Computed properties of BaAgGa (Imm2)

This crystal was derived from BaAgSn (Imm2) by replacing Sn by Ga.

How was it computed?
Structure relaxed by r2SCAN in a DFT program. Relaxed separately: the hybrid HSE06, PBEsol and the machine-learned potential PET-MAD-S 1.6.

Computing times, on virtual CPUs of a shared AMD EPYC server
Method | k-points | One run
r2SCAN | 9×9×9 | 3.1 min on 1 CPU
PBEsol | 9×9×9 | 1.7 min on 1 CPU
HSE06 | 7×7×7 | 78 s on 8 CPUs
PET-MAD-S 1.6 | n/a | under 1 s on 1 CPU
One run is the wall time to compute the 6-atom cell from scratch, at fixed geometry with those k-points, plus any analysis of its bands, orbitals and charges, which differs between methods.

HSE06 tends to make a metal's bands too wide and its moments too large, so a GGA is often nearer to measurement. The density of states is a broadened average over interpolated bands, and can be 20% or more from the value at the Fermi level itself.

What does the calculation predict?
Property | r2SCAN | HSE06 | PBEsol | PET-MAD-S 1.6
Formation energy (eV/atom) | −0.392 | −0.366 | −0.373 | −0.429
Volume per atom (Å³) | 26.82 | 27.42 | 25.44 | 26.68
Bulk modulus (GPa) | n/a | n/a | n/a | 38
Density of states at E_F (states/eV per atom) | 0.40 | 0.34 | 0.44 | n/a

It has no band gap in r2SCAN, and the states at the Fermi level are mainly Ga p. It has none in HSE06 either.

What is known of its stability?
At 0 K, PET-MAD-S 1.6 finds no imaginary vibration in a supercell of 48 atoms.

Where are the atoms?
data_BaAgGa
_symmetry_space_group_name_H-M 'Imm2'
_symmetry_Int_Tables_number 44
_cell_length_a 4.969
_cell_length_b 7.993
_cell_length_c 8.103
_cell_angle_alpha 90
_cell_angle_beta 90
_cell_angle_gamma 90
loop_
_atom_site_label
_atom_site_fract_x
_atom_site_fract_y
_atom_site_fract_z
Ag1 0 0.1871 0.6235
Ga1 0 0.3365 0.2968
Ba1 0 0 0.0233
Ba2 0.5 0 0.3998